Computed properties of ScAlBi2 (R3m)

ScAlBi2 was built from ScAlSb2 (R3m; itself made from AlN by substitution) by replacing Sb by Bi.

GPAW relaxed the cell in PBE, with GPAW's PBE PAW data sets, plane waves to 550 eV, Gaussian smearing of 0.02 eV. That geometry also served for the hybrid HSE06 (VASP) and rSCAN (VASP). A copy was also relaxed with the machine-learned potential PET-OMat-S.

Computing times, on virtual CPUs of a shared server
Method | k-points | One run
PBE (GPAW) | 8×8×8 | 2.7 min on 4 CPUs
rSCAN (VASP) | 8×8×8 | not given
HSE06 (VASP) | 4×4×4 | not given
PET-OMat-S | n/a | under 1 s on 1 CPU
One run is the wall time to compute the 4-atom cell from scratch, at fixed geometry with those k-points, plus any analysis of its bands, orbitals and charges, which differs between methods.

Spin-orbit coupling is left out of the properties listed below, though the crystal holds Bi.

The crystal is trigonal (R3m). Its primitive cell in POSCAR format:
ScAlBi2
1.0
2.2951 3.9753 0
2.2951 -3.9753 0
-2.2951 -1.3251 -7.8442
Al Sc Bi
1 1 2
Direct
0.9973 0.9987 0.996
0.9973 0.4986 0.4959
0.7442 0.3721 0.1162
0.7612 0.8806 0.6418

At 0 K, PET-OMat-S finds no imaginary vibration in a supercell of 32 atoms.

Band gap (eV): PBE gives 0.36, HSE06 gives 0.77, rSCAN gives 0.61
Formation energy (eV/atom): PBE gives −0.051, PET-OMat-S gives 0.000
Volume per atom (Å³): PBE gives 35.78, PET-OMat-S gives 36.04
Bulk modulus (GPa): PET-OMat-S gives 35

In PBE the gap is indirect; the valence edge is mainly Bi p.